Tetragonal Nd2Fe3CoSi4 from first principles

The starting structure is Materials Project mp-1220405.

Method
VASP relaxed the atoms and the lattice in PBE, with PBE PAW potentials (Si, Fe_pv, Co, Nd_3), a 520 eV cutoff, Gaussian smearing of 0.1 eV and 7×7×3 k-points along the computed cell's own vectors. The spins are collinear and spin–orbit coupling is left out, so no moment has an orbital part. An atom's moment is the part within a sphere round it, so the atoms' moments needn't add up to the cell's.

Computing times, on virtual CPUs of a shared server
Method | k-points | Work | Runs | Total CPU time
PBE (VASP) | 7×7×3 | 1 cell of 10 atoms, relaxed | 5 | 3.2 h
A total includes any relaxation, mostly from another method's geometry, and further runs for band edges, spin states, other properties or references, whose cells and meshes can differ.

The 4f electrons of Nd are frozen in the core, as in Nd³⁺, so no computed moment includes theirs. By Hund's rules the free ion has 3.27 μB, from spin and orbit together, and a crystal's field can lower that. The PBE formation energy is against the pure elements, each relaxed by the same method, and has no fitted corrections. In a test on known compounds, such values lay typically 0.05 eV per atom from measured enthalpies, and over 0.18 in one case of ten. It doesn't show whether the crystal is stable against other compounds.

Structure
The crystal is tetragonal, P-4m2 (No. 115), with a = 3.997 Å, c = 9.806 Å. These and the sites are of the conventional cell, and the computed one has 10 atoms.

Element | Site | Position | Spin moment in PBE, without the 4f electrons of Nd (μB)
Si | 2g | 1/2, 0, 0.1133 | 0.00
Si | 2g | 1/2, 0, 0.3890 | 0.00
Fe | 1d | 0, 0, 1/2 | 0.00
Fe | 1a | 0, 0, 0 | 0.00
Fe | 1c | 1/2, 1/2, 1/2 | 0.00
Co | 1b | 1/2, 1/2, 0 | 0.00
Nd | 2g | 0, 1/2, 0.2514 | 0.00

Results
Property | Method and value
Net spin moment of the 10-atom cell, without the 4f electrons of Nd | PBE gives 0.00 μB
Formation energy | PBE gives −0.668 eV/atom
Volume | PBE gives 15.67 Å³ per atom

In PBE the state given has no atom with a moment of 0.1 μB or more, and no gap or one of under 0.1 eV. Its spins started with sizes of 3 μB on Fe and 2.5 μB on Co. The crystal was first relaxed from a start with parallel spins, and two other patterns of signs were then tried at that geometry. Both ended with much the same moments as the first. An order that wasn't tried may lie lower. The relaxation kept the symmetry of the atoms and their starting spins. Any distortions of under 0.02 Å were then averaged out.